Relaxed structures: Mo2PtAg

A uniaxial stress strained Mo2PtAg along [001]. Positive strain is tensile. Indices refer to the conventional cell of the ordered crystal (Pmm2). The atoms and the rest of the lattice relaxed, so that the only stress is the imposed one.

Mo2PtAg (Pmm2), -2% uniaxial strain along [001], relaxed in PBE (VASP):
{"group": "Pmm2", "cell": {"a": 2.76, "b": 4.583, "c": 4.953}, "sites": [["Ag", "1d", 0.5, 0.5, 0.6548], ["Mo", "1a", 0, 0, 0.8485], ["Mo", "1b", 0, 0.5, 0.1555], ["Pt", "1c", 0.5, 0, 0.3412]]}

Mo2PtAg (Pmm2), -1% uniaxial strain along [001], relaxed in PBE (VASP):
{"group": "Pmm2", "cell": {"a": 2.752, "b": 4.571, "c": 5.004}, "sites": [["Ag", "1d", 0.5, 0.5, 0.6539], ["Mo", "1a", 0, 0, 0.85], ["Mo", "1b", 0, 0.5, 0.1548], ["Pt", "1c", 0.5, 0, 0.3413]]}

Mo2PtAg (Pmm2), +1% uniaxial strain along [001], relaxed in PBE (VASP):
{"group": "Pmm2", "cell": {"a": 2.739, "b": 4.546, "c": 5.105}, "sites": [["Ag", "1d", 0.5, 0.5, 0.6522], ["Mo", "1a", 0, 0, 0.8534], ["Mo", "1b", 0, 0.5, 0.1534], ["Pt", "1c", 0.5, 0, 0.341]]}

Mo2PtAg (Pmm2), +2% uniaxial strain along [001], relaxed in PBE (VASP):
{"group": "Pmm2", "cell": {"a": 2.734, "b": 4.533, "c": 5.156}, "sites": [["Ag", "1d", 0.5, 0.5, 0.6514], ["Mo", "1a", 0, 0, 0.8552], ["Mo", "1b", 0, 0.5, 0.1528], ["Pt", "1c", 0.5, 0, 0.3406]]}

Mo2PtAg (Pmm2), +2% uniaxial strain along [001], other dimensions held, relaxed in PBE (VASP):
{"group": "Pmm2", "cell": {"a": 2.745, "b": 4.559, "c": 5.156}, "sites": [["Ag", "1d", 0.5, 0.5, 0.6515], ["Mo", "1a", 0, 0, 0.8554], ["Mo", "1b", 0, 0.5, 0.1527], ["Pt", "1c", 0.5, 0, 0.3404]]}
